Relaxed structures: GaAlO2

The amount of Pb in GaAlO2 was varied, by putting it in place of one Al atom in cells of 28 and 16 atoms. In each cell the atoms and the lattice relaxed.

GaAlO2 (R-3m), relaxed in SOGGA (VASP):
{"group": "R-3m", "cell": {"a": 2.802, "c": 18.183}, "sites": [["Al", "3b", 0, 0, 0.5], ["Ga", "3a", 0, 0, 0], ["O", "6c", 0, 0, 0.1125]]}

GaAlO2 (R-3m), relaxed in r2SCAN+SOC (our DFT code):
{"group": "R-3m", "cell": {"a": 2.801, "c": 18.184}, "sites": [["Al", "3b", 0, 0, 0.5], ["Ga", "3a", 0, 0, 0], ["O", "6c", 0, 0, 0.1128]]}

GaAlO2 (R-3m), relaxed in HSE06 (our DFT code):
{"group": "R-3m", "cell": {"a": 2.8, "c": 18.161}, "sites": [["Al", "3b", 0, 0, 0.5], ["Ga", "3a", 0, 0, 0], ["O", "6c", 0, 0, 0.1127]]}

Pb substituting for Al in GaAlO2 (R-3m), 14.3% Pb, relaxed in r2SCAN (our DFT code):
{"group": "R-3", "cell": {"a": 7.609, "c": 18.77}, "sites": [["Al", "18f", 0.0399, 0.8115, 0.6668], ["Ga", "3b", 0, 0, 0.5], ["Ga", "18f", 0.0448, 0.8013, 0.171], ["O", "6c", 0, 0, 0.384], ["O", "18f", 0.044, 0.8065, 0.2807], ["O", "18f", 0.0533, 0.7872, 0.0546], ["Pb", "3a", 0, 0, 0]]}

Pb substituting for Al in GaAlO2 (R-3m), 14.3% Pb, relaxed in PBEsol (our DFT code):
{"group": "R-3", "cell": {"a": 7.625, "c": 18.789}, "sites": [["Al", "18f", 0.0398, 0.2284, 0.1667], ["Ga", "3a", 0, 0, 0], ["Ga", "18f", 0.0449, 0.2428, 0.6707], ["O", "6c", 0, 0, 0.1156], ["O", "18f", 0.0436, 0.2373, 0.7807], ["O", "18f", 0.0535, 0.2666, 0.555], ["Pb", "3b", 0, 0, 0.5]]}

Pb substituting for Al in GaAlO2 (R-3m), 14.3% Pb, relaxed in SOGGA (VASP):
{"group": "R-3", "cell": {"a": 7.606, "c": 18.742}, "sites": [["Al", "18f", 0.0397, 0.2285, 0.1667], ["Ga", "3a", 0, 0, 0], ["Ga", "18f", 0.0451, 0.2428, 0.6706], ["O", "6c", 0, 0, 0.1153], ["O", "18f", 0.0433, 0.2372, 0.7806], ["O", "18f", 0.0536, 0.2668, 0.5553], ["Pb", "3b", 0, 0, 0.5]]}

Pb substituting for Al in GaAlO2 (R-3m), 14.3% Pb, relaxed in r2SCAN+SOC (our DFT code):
{"group": "R-3", "cell": {"a": 7.607, "c": 18.772}, "sites": [["Al", "18f", 0.04, 0.8115, 0.6668], ["Ga", "3b", 0, 0, 0.5], ["Ga", "18f", 0.0448, 0.8012, 0.171], ["O", "6c", 0, 0, 0.3839], ["O", "18f", 0.044, 0.8065, 0.2807], ["O", "18f", 0.0533, 0.7873, 0.0546], ["Pb", "3a", 0, 0, 0]]}

Pb substituting for Al in GaAlO2 (R-3m), 14.3% Pb, relaxed in HSE06 (VASP):
{"group": "R-3", "cell": {"a": 7.607, "c": 18.825}, "sites": [["Al", "18f", 0.0403, 0.2288, 0.1667], ["Ga", "3a", 0, 0, 0], ["Ga", "18f", 0.0451, 0.2427, 0.6717], ["O", "6c", 0, 0, 0.1161], ["O", "18f", 0.0444, 0.2375, 0.7808], ["O", "18f", 0.053, 0.2648, 0.5542], ["Pb", "3b", 0, 0, 0.5]]}

Pb substituting for Al in GaAlO2 (R-3m), 25% Pb, relaxed in r2SCAN (our DFT code):
{"group": "R-3m", "cell": {"a": 5.881, "c": 19.152}, "sites": [["Al", "9d", 0, 0.5, 0.5], ["Ga", "3a", 0, 0, 0], ["Ga", "9e", 0, 0.5, 0], ["O", "6c", 0, 0, 0.1145], ["O", "18h", 0.0316, 0.5158, 0.8861], ["Pb", "3b", 0, 0, 0.5]]}

Pb substituting for Al in GaAlO2 (R-3m), 25% Pb, relaxed in PBEsol (our DFT code):
{"group": "R-3m", "cell": {"a": 5.894, "c": 19.153}, "sites": [["Al", "9e", 0, 0.5, 0], ["Ga", "3b", 0, 0, 0.5], ["Ga", "9d", 0, 0.5, 0.5], ["O", "6c", 0, 0, 0.3855], ["O", "18h", 0.0325, 0.5162, 0.3865], ["Pb", "3a", 0, 0, 0]]}

Pb substituting for Al in GaAlO2 (R-3m), 25% Pb, relaxed in SOGGA (VASP):
{"group": "R-3m", "cell": {"a": 5.879, "c": 19.093}, "sites": [["Al", "9d", 0, 0.5, 0.5], ["Ga", "3a", 0, 0, 0], ["Ga", "9e", 0, 0.5, 0], ["O", "6c", 0, 0, 0.1143], ["O", "18h", 0.0328, 0.5164, 0.8869], ["Pb", "3b", 0, 0, 0.5]]}

Pb substituting for Al in GaAlO2 (R-3m), 25% Pb, relaxed in r2SCAN+SOC (our DFT code):
{"group": "R-3m", "cell": {"a": 5.878, "c": 19.157}, "sites": [["Al", "9e", 0, 0.5, 0], ["Ga", "3b", 0, 0, 0.5], ["Ga", "9d", 0, 0.5, 0.5], ["O", "6c", 0, 0, 0.3854], ["O", "18h", 0.0315, 0.5157, 0.3862], ["Pb", "3a", 0, 0, 0]]}
